Relaxed structures: MoCrC2

The amount of Co in MoCrC2 was varied, by putting it in place of one Cr atom in cells of 32 and 16 atoms. In each cell the atoms and the lattice relaxed.

MoCrC2 (P63/mmc), relaxed in r2SCAN (VASP):
{"group": "P6_3/mmc", "cell": {"a": 2.84, "c": 10.824}, "sites": [["C", "4f", "1/3", "2/3", 0.1177], ["Cr", "2a", 0, 0, 0], ["Mo", "2b", 0, 0, 0.25]]}

MoCrC2 (P63/mmc), relaxed in LDA (CP2K):
{"group": "P6_3/mmc", "cell": {"a": 2.798, "c": 10.732}, "sites": [["C", "4f", "1/3", "2/3", 0.117], ["Cr", "2a", 0, 0, 0], ["Mo", "2b", 0, 0, 0.25]]}

Co substituting for Cr in MoCrC2 (P63/mmc), 12.5% Co, relaxed in r2SCAN (VASP):
{"group": "P-3m1", "cell": {"a": 5.684, "c": 10.784}, "sites": [["C", "2d", "1/3", "2/3", 0.6174], ["C", "2d", "1/3", "2/3", 0.8819], ["C", "6i", 0.1664, 0.3327, 0.1183], ["C", "6i", 0.168, 0.336, 0.383], ["Co", "1b", 0, 0, 0.5], ["Cr", "1a", 0, 0, 0], ["Cr", "3e", 0, 0.5, 0], ["Cr", "3f", 0, 0.5, 0.5], ["Mo", "2c", 0, 0, 0.2508], ["Mo", "6i", 0.0017, 0.5008, 0.7489]]}

Co substituting for Cr in MoCrC2 (P63/mmc), 12.5% Co, relaxed in PBEsol (VASP):
{"group": "P-3m1", "cell": {"a": 5.631, "c": 10.758}, "sites": [["C", "2d", "1/3", "2/3", 0.6168], ["C", "2d", "1/3", "2/3", 0.8819], ["C", "6i", 0.1665, 0.3329, 0.1183], ["C", "6i", 0.1681, 0.3361, 0.3827], ["Co", "1b", 0, 0, 0.5], ["Cr", "1a", 0, 0, 0], ["Cr", "3e", 0, 0.5, 0], ["Cr", "3f", 0, 0.5, 0.5], ["Mo", "2c", 0, 0, 0.2507], ["Mo", "6i", 0.0015, 0.5007, 0.7489]]}

Co substituting for Cr in MoCrC2 (P63/mmc), 12.5% Co, relaxed in LDA (CP2K):
{"group": "P-3m1", "cell": {"a": 5.601, "c": 10.693}, "sites": [["C", "2d", "1/3", "2/3", 0.6161], ["C", "2d", "1/3", "2/3", 0.8826], ["C", "6i", 0.1665, 0.333, 0.1176], ["C", "6i", 0.168, 0.336, 0.3835], ["Co", "1b", 0, 0, 0.5], ["Cr", "1a", 0, 0, 0], ["Cr", "3e", 0, 0.5, 0], ["Cr", "3f", 0, 0.5, 0.5], ["Mo", "2c", 0, 0, 0.2506], ["Mo", "6i", 0.0014, 0.5007, 0.7489]]}

Co substituting for Cr in MoCrC2 (P63/mmc), 25% Co, relaxed in r2SCAN (VASP):
16
Lattice="2.8509 0 0 -1.4254 2.4689 0 0 0 21.3593" pbc="T T T"
Cr 0 0 0.063
C 0 1.646 1.329
Mo 0 0 2.77
C 0 1.646 4.175
Co 0 0 5.34
C 1.425 0.823 6.505
Mo 0 0 7.909
C 1.425 0.823 9.351
Cr 0 0 10.616
C 0 1.646 11.89
Mo 0 0 13.319
C 0 1.646 14.746
Cr 0 0 16.019
C 1.425 0.823 17.293
Mo 0 0 18.72
C 1.425 0.823 20.149

Co substituting for Cr in MoCrC2 (P63/mmc), 25% Co, relaxed in PBEsol (VASP):
16
Lattice="2.8246 0 0 -1.4123 2.4462 0 0 0 21.3043" pbc="T T T"
Cr 0 0 0.062
C 0 1.631 1.329
Mo 0 0 2.762
C 0 1.631 4.167
Co 0 0 5.326
C 1.412 0.815 6.485
Mo 0 0 7.89
C 1.412 0.815 9.324
Cr 0 0 10.59
C 0 1.631 11.86
Mo 0 0 13.285
C 0 1.631 14.707
Cr 0 0 15.978
C 1.412 0.815 17.249
Mo 0 0 18.671
C 1.412 0.815 20.097

Co substituting for Cr in MoCrC2 (P63/mmc), 25% Co, relaxed in LDA (CP2K):
16
Lattice="2.8091 0 0 -1.4046 2.4328 0 0 0 21.182" pbc="T T T"
Cr 0 0 0.06
C 0 1.622 1.311
Mo 0 0 2.743
C 0 1.622 4.15
Co 0 0 5.296
C 1.405 0.811 6.441
Mo 0 0 7.848
C 1.405 0.811 9.28
Cr 0 0 10.531
C 0 1.622 11.785
Mo 0 0 13.21
C 0 1.622 14.631
Cr 0 0 15.887
C 1.405 0.811 17.142
Mo 0 0 18.563
C 1.405 0.811 19.988
